Relaxed structures: Nb3WFe2

In Nb3WFe2, the spins of the Fe atoms were started parallel, alternating in sign from one plane of Fe to the next, or absent. The atoms, the lattice and the sizes of the moments relaxed in each state.

Nb3WFe2 (P4/mmm), spins ferromagnetic, relaxed in r2SCAN (VASP):
{"group": "P4/mmm", "cell": {"a": 3.158, "c": 9.347}, "sites": [["Fe", "2h", 0.5, 0.5, 0.1626], ["Nb", "1a", 0, 0, 0], ["Nb", "2g", 0, 0, 0.3271], ["W", "1d", 0.5, 0.5, 0.5]]}

Nb3WFe2 (P4/mmm), spins ferromagnetic, relaxed in PBEsol (VASP):
{"group": "P4/mmm", "cell": {"a": 3.117, "c": 9.161}, "sites": [["Fe", "2h", 0.5, 0.5, 0.1592], ["Nb", "1a", 0, 0, 0], ["Nb", "2g", 0, 0, 0.3251], ["W", "1d", 0.5, 0.5, 0.5]]}

Nb3WFe2 (started in P4/mmm), spins alternating (100) planes, relaxed in r2SCAN (VASP):
{"group": "Pmmm", "cell": {"a": 3.133, "b": 3.153, "c": 9.352}, "sites": [["Fe", "2t", 0.5, 0.5, 0.1616], ["Nb", "1a", 0, 0, 0], ["Nb", "2q", 0, 0, 0.3268], ["W", "1h", 0.5, 0.5, 0.5]]}

Nb3WFe2 (started in P4/mmm), spins alternating (100) planes, relaxed in PBEsol (VASP):
{"group": "Pmmm", "cell": {"a": 3.111, "b": 3.117, "c": 9.16}, "sites": [["Fe", "2t", 0.5, 0.5, 0.1583], ["Nb", "1a", 0, 0, 0], ["Nb", "2q", 0, 0, 0.3254], ["W", "1h", 0.5, 0.5, 0.5]]}

Nb3WFe2 (P4/mmm), spins alternating (110) planes, relaxed in r2SCAN (VASP):
{"group": "P4/mmm", "cell": {"a": 3.147, "c": 9.329}, "sites": [["Fe", "2h", 0.5, 0.5, 0.1602], ["Nb", "1a", 0, 0, 0], ["Nb", "2g", 0, 0, 0.3261], ["W", "1d", 0.5, 0.5, 0.5]]}

Nb3WFe2 (P4/mmm), spins alternating (110) planes, relaxed in PBEsol (VASP):
{"group": "P4/mmm", "cell": {"a": 3.114, "c": 9.144}, "sites": [["Fe", "2h", 0.5, 0.5, 0.1573], ["Nb", "1a", 0, 0, 0], ["Nb", "2g", 0, 0, 0.325], ["W", "1d", 0.5, 0.5, 0.5]]}

Nb3WFe2 (P4/mmm), no spin, relaxed in r2SCAN (VASP):
{"group": "P4/mmm", "cell": {"a": 3.135, "c": 9.2}, "sites": [["Fe", "2h", 0.5, 0.5, 0.1562], ["Nb", "1a", 0, 0, 0], ["Nb", "2g", 0, 0, 0.326], ["W", "1d", 0.5, 0.5, 0.5]]}

Nb3WFe2 (P4/mmm), no spin, relaxed in PBEsol (VASP):
{"group": "P4/mmm", "cell": {"a": 3.114, "c": 9.113}, "sites": [["Fe", "2h", 0.5, 0.5, 0.1562], ["Nb", "1a", 0, 0, 0], ["Nb", "2g", 0, 0, 0.3251], ["W", "1d", 0.5, 0.5, 0.5]]}
